Relaxed structures: Ti6Cd2P

In Ti6Cd2P, a fraction x of the Cd atoms was replaced by Al. Every composition used one cell of 18 atoms with 4 of these sites, and the atoms and the lattice relaxed.

Ti6Cd2P (P-62m), relaxed in rMS-RPBEl (VASP):
{"group": "P-62m", "cell": {"a": 7.435, "c": 3.292}, "sites": [["Cd", "2c", "1/3", "2/3", 0], ["P", "1b", 0, 0, 0.5], ["Ti", "3f", 0, 0.7532, 0], ["Ti", "3g", 0, 0.3656, 0.5]]}

Ti12AlCd3P2 (P-6), relaxed in PBEsol (GPAW):
{"group": "P-6", "cell": {"a": 7.277, "c": 6.512}, "sites": [["Al", "1a", 0, 0, 0], ["Cd", "1b", 0, 0, 0.5], ["Cd", "1e", "2/3", "1/3", 0], ["Cd", "1f", "2/3", "1/3", 0.5], ["P", "2h", "1/3", "2/3", 0.2468], ["Ti", "3j", 0.0796, 0.4101, 0], ["Ti", "3k", 0.0853, 0.4193, 0.5], ["Ti", "6l", 0.3282, 0.2952, 0.2432]]}

Ti12AlCd3P2 (P-6), relaxed in rMS-RPBEl (VASP):
{"group": "P-6", "cell": {"a": 7.36, "c": 6.609}, "sites": [["Al", "1a", 0, 0, 0], ["Cd", "1b", 0, 0, 0.5], ["Cd", "1c", "1/3", "2/3", 0], ["Cd", "1d", "1/3", "2/3", 0.5], ["P", "2i", "2/3", "1/3", 0.2459], ["Ti", "3j", 0.4105, 0.0804, 0], ["Ti", "3k", 0.4217, 0.0873, 0.5], ["Ti", "6l", 0.0347, 0.7072, 0.2437]]}

Ti6AlCdP (P-62c), relaxed in PBEsol (GPAW):
{"group": "P-62c", "cell": {"a": 7.211, "c": 6.535}, "sites": [["Al", "2d", "1/3", "2/3", 0.75], ["Cd", "2c", "1/3", "2/3", 0.25], ["P", "2a", 0, 0, 0], ["Ti", "6g", 0, 0.6248, 0], ["Ti", "6h", 0.0036, 0.255, 0.75]]}

Ti6AlCdP (P-62c), relaxed in rMS-RPBEl (VASP):
{"group": "P-62c", "cell": {"a": 7.296, "c": 6.61}, "sites": [["Al", "2c", "1/3", "2/3", 0.25], ["Cd", "2d", "1/3", "2/3", 0.75], ["P", "2a", 0, 0, 0], ["Ti", "6g", 0, 0.621, 0], ["Ti", "6h", 0.0048, 0.2552, 0.25]]}

Ti12Al3CdP2 (P-6), relaxed in PBEsol (GPAW):
{"group": "P-6", "cell": {"a": 7.178, "c": 6.488}, "sites": [["Al", "1c", "1/3", "2/3", 0], ["Al", "1d", "1/3", "2/3", 0.5], ["Al", "1e", "2/3", "1/3", 0], ["Cd", "1f", "2/3", "1/3", 0.5], ["P", "2g", 0, 0, 0.2466], ["Ti", "3j", 0.2595, 0.2593, 0], ["Ti", "3k", 0.003, 0.749, 0.5], ["Ti", "6l", 0.0051, 0.381, 0.244]]}

Ti12Al3CdP2 (P-6), relaxed in rMS-RPBEl (VASP):
{"group": "P-6", "cell": {"a": 7.259, "c": 6.57}, "sites": [["Al", "1c", "1/3", "2/3", 0], ["Al", "1d", "1/3", "2/3", 0.5], ["Al", "1e", "2/3", "1/3", 0], ["Cd", "1f", "2/3", "1/3", 0.5], ["P", "2g", 0, 0, 0.2471], ["Ti", "3j", 0.2583, 0.2582, 0], ["Ti", "3k", 0.0043, 0.7499, 0.5], ["Ti", "6l", 0.0048, 0.3831, 0.2452]]}

Ti6Al2P (P-62m), relaxed in r2SCAN (VASP):
{"group": "P-62m", "cell": {"a": 7.147, "c": 3.295}, "sites": [["Al", "2c", "1/3", "2/3", 0], ["P", "1b", 0, 0, 0.5], ["Ti", "3f", 0, 0.2562, 0], ["Ti", "3g", 0, 0.6118, 0.5]]}

Ti6Al2P (P-62m), relaxed in PBEsol (GPAW):
{"group": "P-62m", "cell": {"a": 7.09, "c": 3.279}, "sites": [["Al", "2c", "1/3", "2/3", 0], ["P", "1b", 0, 0, 0.5], ["Ti", "3f", 0, 0.7437, 0], ["Ti", "3g", 0, 0.3843, 0.5]]}

Ti6Al2P (P-62m), relaxed in rMS-RPBEl (VASP):
{"group": "P-62m", "cell": {"a": 7.2, "c": 3.284}, "sites": [["Al", "2c", "1/3", "2/3", 0], ["P", "1b", 0, 0, 0.5], ["Ti", "3f", 0, 0.2566, 0], ["Ti", "3g", 0, 0.6158, 0.5]]}
